Relaxed structures: MgZn4S3Se2

In MgZn4S3Se2, every Mg atom was replaced by Sn or Hg. Each began in the structure of MgZn4S3Se2, and the atoms and the lattice relaxed within its symmetry.

MgZn4S3Se2 (R3m), relaxed in PBE (SIESTA):
{"group": "R3m", "cell": {"a": 3.992, "c": 49.055}, "sites": [["Mg", "3a", 0, 0, 0.7309], ["S", "3a", 0, 0, 0.047], ["S", "3a", 0, 0, 0.317], ["S", "3a", 0, 0, 0.5179], ["Se", "3a", 0, 0, 0.7842], ["Se", "3a", 0, 0, 0.9169], ["Zn", "3a", 0, 0, 0.2688], ["Zn", "3a", 0, 0, 0.4697], ["Zn", "3a", 0, 0, 0.8658], ["Zn", "3a", 0, 0, 0.9985]]}

SnZn4S3Se2 (R3m), unstable to distortion according to a learned potential, relaxed in PBE (SIESTA):
{"group": "R3m", "cell": {"a": 4.007, "c": 52.582}, "sites": [["S", "3a", 0, 0, 0.0376], ["S", "3a", 0, 0, 0.3123], ["S", "3a", 0, 0, 0.5225], ["Se", "3a", 0, 0, 0.7927], ["Se", "3a", 0, 0, 0.9167], ["Sn", "3a", 0, 0, 0.7323], ["Zn", "3a", 0, 0, 0.2665], ["Zn", "3a", 0, 0, 0.4768], ["Zn", "3a", 0, 0, 0.8681], ["Zn", "3a", 0, 0, 0.9913]]}

HgZn4S3Se2 (R3m), relaxed in PBE (SIESTA):
{"group": "R3m", "cell": {"a": 4.031, "c": 49.589}, "sites": [["Hg", "3a", 0, 0, 0.2679], ["S", "3a", 0, 0, 0.4811], ["S", "3a", 0, 0, 0.6842], ["S", "3a", 0, 0, 0.9556], ["Se", "3a", 0, 0, 0.0832], ["Se", "3a", 0, 0, 0.2138], ["Zn", "3a", 0, 0, 0.0033], ["Zn", "3a", 0, 0, 0.1337], ["Zn", "3a", 0, 0, 0.5288], ["Zn", "3a", 0, 0, 0.7318]]}
